Relaxed structures: TiMoAl6

In TiMoAl6, one Mo atom in 6 was replaced by V or Pb. All runs used one cell of 48 atoms, in which the atoms and the lattice relaxed.

V substituting for Mo in TiMoAl6 (C2/m), 1 in 6, relaxed in r2SCAN:
{"group": "C2/m", "cell": {"a": 14.204, "b": 11.332, "c": 9.231, "beta": 102.05}, "sites": [["Al", "4i", 0.0628, 0, 0.3086], ["Al", "4i", 0.0631, 0.5, 0.811], ["Al", "4i", 0.1251, 0, 0.6222], ["Al", "4i", 0.1264, 0.5, 0.1221], ["Al", "4i", 0.1859, 0, 0.9366], ["Al", "4i", 0.1877, 0.5, 0.4358], ["Al", "8j", 0.0624, 0.1662, 0.8124], ["Al", "8j", 0.0633, 0.3335, 0.3105], ["Al", "8j", 0.1242, 0.1656, 0.121], ["Al", "8j", 0.1255, 0.3332, 0.6228], ["Al", "8j", 0.1874, 0.1666, 0.4357], ["Al", "8j", 0.1875, 0.3334, 0.9357], ["Mo", "2d", 0, 0.5, 0.5], ["Mo", "4g", 0, 0.3355, 0], ["Mo", "4h", 0, 0.1675, 0.5], ["Ti", "4i", 0.2498, 0.5, 0.7497], ["Ti", "8j", 0.25, 0.3331, 0.2499], ["V", "2a", 0, 0, 0]]}

V substituting for Mo in TiMoAl6 (C2/m), 1 in 6, relaxed in PBEsol:
{"group": "C2/m", "cell": {"a": 14.182, "b": 11.307, "c": 9.226, "beta": 102.16}, "sites": [["Al", "4i", 0.0628, 0, 0.3086], ["Al", "4i", 0.0631, 0.5, 0.811], ["Al", "4i", 0.1253, 0, 0.6224], ["Al", "4i", 0.1262, 0.5, 0.1224], ["Al", "4i", 0.1861, 0, 0.9366], ["Al", "4i", 0.1876, 0.5, 0.4357], ["Al", "8j", 0.0625, 0.1662, 0.8124], ["Al", "8j", 0.0632, 0.3334, 0.3105], ["Al", "8j", 0.1241, 0.1655, 0.1214], ["Al", "8j", 0.1254, 0.3331, 0.6232], ["Al", "8j", 0.1874, 0.1666, 0.4357], ["Al", "8j", 0.1875, 0.3334, 0.9357], ["Mo", "2d", 0, 0.5, 0.5], ["Mo", "4g", 0, 0.3352, 0], ["Mo", "4h", 0, 0.1671, 0.5], ["Ti", "4i", 0.2497, 0.5, 0.7497], ["Ti", "8j", 0.2499, 0.3331, 0.2498], ["V", "2a", 0, 0, 0]]}

Pb substituting for Mo in TiMoAl6 (C2/m), 1 in 6, relaxed in r2SCAN:
{"group": "C2/m", "cell": {"a": 14.247, "b": 11.57, "c": 9.273, "beta": 101.59}, "sites": [["Al", "4i", 0.0645, 0.5, 0.8129], ["Al", "4i", 0.0674, 0, 0.3263], ["Al", "4i", 0.1156, 0, 0.6272], ["Al", "4i", 0.1265, 0.5, 0.1239], ["Al", "4i", 0.1931, 0, 0.9384], ["Al", "4i", 0.1939, 0.5, 0.4386], ["Al", "8j", 0.0609, 0.1789, 0.802], ["Al", "8j", 0.065, 0.34, 0.313], ["Al", "8j", 0.1269, 0.3374, 0.6222], ["Al", "8j", 0.13, 0.1774, 0.1292], ["Al", "8j", 0.1867, 0.17, 0.4364], ["Al", "8j", 0.188, 0.3332, 0.9364], ["Mo", "2d", 0, 0.5, 0.5], ["Mo", "4g", 0, 0.3392, 0], ["Mo", "4h", 0, 0.1803, 0.5], ["Pb", "2a", 0, 0, 0], ["Ti", "4i", 0.2473, 0, 0.2497], ["Ti", "8j", 0.2456, 0.1632, 0.7488]]}

Pb substituting for Mo in TiMoAl6 (C2/m), 1 in 6, relaxed in PBEsol:
{"group": "C2/m", "cell": {"a": 14.226, "b": 11.556, "c": 9.266, "beta": 101.73}, "sites": [["Al", "4i", 0.0645, 0.5, 0.813], ["Al", "4i", 0.0674, 0, 0.3268], ["Al", "4i", 0.1148, 0, 0.6269], ["Al", "4i", 0.1265, 0.5, 0.1245], ["Al", "4i", 0.1932, 0, 0.9378], ["Al", "4i", 0.1942, 0.5, 0.4386], ["Al", "8j", 0.0611, 0.1791, 0.8018], ["Al", "8j", 0.065, 0.3401, 0.3132], ["Al", "8j", 0.1271, 0.3378, 0.6226], ["Al", "8j", 0.1298, 0.1777, 0.1295], ["Al", "8j", 0.1866, 0.1702, 0.4365], ["Al", "8j", 0.1881, 0.3332, 0.9366], ["Mo", "2d", 0, 0.5, 0.5], ["Mo", "4g", 0, 0.3394, 0], ["Mo", "4h", 0, 0.1811, 0.5], ["Pb", "2a", 0, 0, 0], ["Ti", "4i", 0.247, 0, 0.2496], ["Ti", "8j", 0.2454, 0.1631, 0.7485]]}
